Crystal record: Ni4Au5Sn3 (P3m1)

Ni4Au5Sn3 was modelled from Ni4Cu5Sn3 (P3m1; itself made from Cu3Sn by substitution) by replacing Cu by Au.

How was it computed?
We optimised the atoms and lattice with plane-wave PBEsol in VASP, keeping the symmetry. We then ran LAK (VASP) on the result. For comparison we relaxed it with the machine-learned potential SevenNet-0.

Computing times, on virtual CPUs of a shared server
Method | k-points | One run
PBEsol (VASP) | 9×9×3 | 2.1 min on 4 CPUs
LAK (VASP) | 9×9×3 | 5.6 min on 16 CPUs
SevenNet-0 | n/a | under 1 s on 1 CPU
One run is the wall time to compute the 12-atom cell from scratch, at fixed geometry with those k-points, plus any analysis of its bands, orbitals and charges, which differs between methods.

A machine-learned potential finds that this structure, once disturbed, distorts and gains at least 57 meV per atom. The density of states is a broadened average over interpolated bands, and can be 20% or more from the value at the Fermi level itself. The properties listed below are for a state with no moment on Ni. A review of the runs doubts the density of states, as the average over energy may be far from the value at the Fermi level itself, and can even change the other way.

What does the calculation predict?
Formation energy (eV/atom): PBEsol gives −0.027, SevenNet-0 gives −0.026
Volume per atom (Å³): PBEsol gives 15.98, SevenNet-0 gives 17.33
Density of states within 0.4 eV of E_F (states/eV per atom): PBEsol gives 0.53, LAK gives 0.47

It has no band gap in PBEsol, and the states at the Fermi level are mainly Ni d. Local-orbital vdW-DF2 in the program SIESTA has no result, as its relaxation didn't settle in 14 steps.

What is known of its stability?
At 0 K, SevenNet-0 finds almost no stiffness against one strain.

Where are the atoms?
The crystal is trigonal (P3m1). Its primitive cell in extended XYZ format, in Å:
12
Lattice="4.3451 0 0 -2.1725 3.7629 0 0 0 11.7269" pbc="T T T"
Ni 2.173 1.254 4.581
Ni 0 2.509 6.809
Ni 2.173 1.254 1.952
Ni 0 2.509 1.437
Au 0 2.509 9.756
Au 0 0 8.641
Au 2.173 1.254 10.961
Au 0 0 5.749
Au 0 0 2.906
Sn 0 0 0.272
Sn 2.173 1.254 7.342
Sn 0 2.509 4.092